SrAgAl6 (P4/mmm)

The starting structure is a calculated one from the Alexandria database (agm003771130).

How was it computed?
r2SCAN: meta-GGA DFT (our DFT code), gave the structure
PBEsol: plane-wave DFT (our DFT code), relaxed for itself
PET-OMat-S: machine-learned potential, relaxed for itself

Computing times, on virtual CPUs of a shared AMD EPYC server
Method | k-points | One run
r2SCAN (our DFT code) | 9×9×5 | 46 s on 1 CPU
PBEsol (our DFT code) | 9×9×5 | 28 s on 1 CPU
r2SCAN+SOC (our DFT code) | 9×9×5 | 63 s on 1 CPU
r2SCAN-L (VASP) | 9×9×5 | not given
HSE06 (our DFT code) | 7×7×4 | 61 s on 2 CPUs
HISS+SOC (our DFT code) | 7×7×4 | 1.9 min on 8 CPUs
PET-OMat-S | n/a | under 1 s on 1 CPU
One run is the wall time to compute the 8-atom cell from scratch, at fixed geometry with those k-points, plus any analysis of its bands, orbitals and charges, which differs between methods.

The resistivity is only the part that phonons cause in a perfect, ordered crystal, by the Boltzmann equation with harmonic phonons and no thermal expansion. In tests, half of 74 compounds measured 1.1 to 2 times r2SCAN's value, or 1.2 to 2.1 times PBEsol's, in part from their defects. A quarter measured more, carbides often several times as much, and a few about a third less than was computed. The mean over directions is the inverse of the mean conductivity, and is near a polycrystal's value.

Where are the atoms?
The crystal is tetragonal (P4/mmm). Its primitive cell in POSCAR format:
SrAgAl6
1.0
4.4094 0 0
0 4.4094 0
0 0 8.5108
Al Sr Ag
6 1 1
Direct
0.5 0.5 0.1527
0.5 0.5 0.8473
0 0.5 0.3292
0 0.5 0.6708
0.5 0 0.3292
0.5 0 0.6708
0 0 0
0 0 0.5

What does the calculation predict?
Property | r2SCAN | PBEsol | PET-OMat-S
Formation energy (eV/atom) | −0.177 | −0.159 | −0.151
Volume per atom (Å³) | 20.68 | 20.35 | 21.02
Resistivity from phonons at 300 K (mean over directions), in μΩ cm | 17.9 | 17.0 | n/a
Bulk modulus (GPa) | n/a | 67 | 58

It has no band gap in r2SCAN. It has none in HSE06 or HISS+SOC either.

What is known of its stability?
At 0 K, r2SCAN finds no imaginary vibration in a supercell of 144 atoms.